Relaxed structures: WMoSe3Te

In a sheet of WMoSe3Te, every W atom was replaced by Nb, Ta or Pt. Each began in the structure of WMoSe3Te, and the atoms and the in-plane lattice relaxed within its symmetry.

A sheet of WMoSe3Te, relaxed in r2SCAN (VASP):
6
Lattice="5.8428 0 0 0 3.375 0 0 0 16.573" pbc="T T F"
Te 4.002 0 6.523
Se 1.084 1.688 6.761
W 2.035 0 8.401
Mo 4.995 1.688 8.396
Se 3.995 0 10.009
Se 1.088 1.688 10.054

A sheet of NbMoSe3Te, relaxed in r2SCAN (VASP):
6
Lattice="6.0022 0 0 0 3.4721 0 0 0 16.5869" pbc="T T F"
Te 4.134 0 6.564
Se 1.1 1.736 6.743
Nb 2.025 0 8.421
Mo 5.185 1.736 8.401
Se 4.131 0 9.962
Se 1.092 1.736 10.087

A sheet of TaMoSe3Te, relaxed in r2SCAN (VASP):
6
Lattice="6.008 0 0 0 3.4645 0 0 0 16.5869" pbc="T T F"
Te 4.135 0 6.558
Se 1.109 1.732 6.753
Ta 2.038 0 8.424
Mo 5.177 1.732 8.396
Se 4.127 0 9.964
Se 1.098 1.732 10.082

A sheet of PtMoSe3Te, relaxed in r2SCAN (VASP):
6
Lattice="6.2467 0 0 0 3.5582 0 0 0 16.549" pbc="T T F"
Se 0.675 1.779 6.484
Te 4.075 0 7.038
Pt 1.543 0 7.95
Mo 5.565 1.779 8.662
Se 1.647 1.779 9.634
Se 4.883 0 10.291

A sheet of PtMoSe3Te, relaxed in PBEsol (VASP):
6
Lattice="6.1553 0 0 0 3.5234 0 0 0 16.549" pbc="T T F"
Se 0.635 1.762 6.482
Te 4.038 0 7.046
Pt 1.524 0 7.942
Mo 5.491 1.762 8.676
Se 1.659 1.762 9.629
Se 4.77 0 10.285
